ZrCoGe2Si2 (C2)

ZrCoGe2Si2 was built from TiNiGe2Si2 (C2; itself made from TiSi2 by substitution) by replacing Ti by Zr, then replacing Ni by Co.

Method
PBEsol: plane-wave DFT, gave the structure
MACE-MPA-0: machine-learned potential, relaxed for itself
r2SCAN+rVV10: meta-GGA DFT, relaxed for itself

Computing times, on virtual CPUs of a shared Intel Xeon (Granite Rapids) server
Method | k-points | One run
PBEsol | 10×10×9 | 3 min on 2 CPUs
r2SCAN+rVV10 | 10×10×9 | 2.1 min on 2 CPUs
MACE-MPA-0 | n/a | under 1 s on 1 CPU
One run is the wall time to compute the 6-atom cell from scratch, at fixed geometry with those k-points, plus any analysis of its bands, orbitals and charges, which differs between methods.

A machine-learned potential finds that this structure, once disturbed, distorts and gains at least 62 meV per atom. The density of states is a broadened average over interpolated bands, and can be 20% or more from the value at the Fermi level itself. The properties listed below are for a state with no moment on Co.

Structure
The crystal is monoclinic (C2). Its primitive cell in POSCAR format:
ZrCoGe2Si2
1.0
2.4467 -4.1212 0.0264
2.4467 4.1212 0.0264
-2.4016 0 4.4359
Si Zr Co Ge
2 1 1 2
Direct
0.1803 0.8197 0
0.4129 0.5871 0.5
0.7441 0.2559 0.5
0.483 0.517 0
0.8487 0.1513 0
0.081 0.919 0.5

Stability
At 0 K, MACE-MPA-0 finds it unstable, with imaginary vibration at the zone centre (down to 74i cm⁻¹).

Properties
Property | Method and value
Formation energy (eV/atom) | PBEsol gives −0.191, MACE-MPA-0 gives −0.118, r2SCAN+rVV10 gives −0.001
Volume per atom (Å³) | PBEsol gives 15.00, MACE-MPA-0 gives 15.62, r2SCAN+rVV10 gives 15.16
Density of states at E_F (states/eV per atom) | PBEsol gives 0.60, r2SCAN+rVV10 gives 0.59

It has no band gap in PBEsol.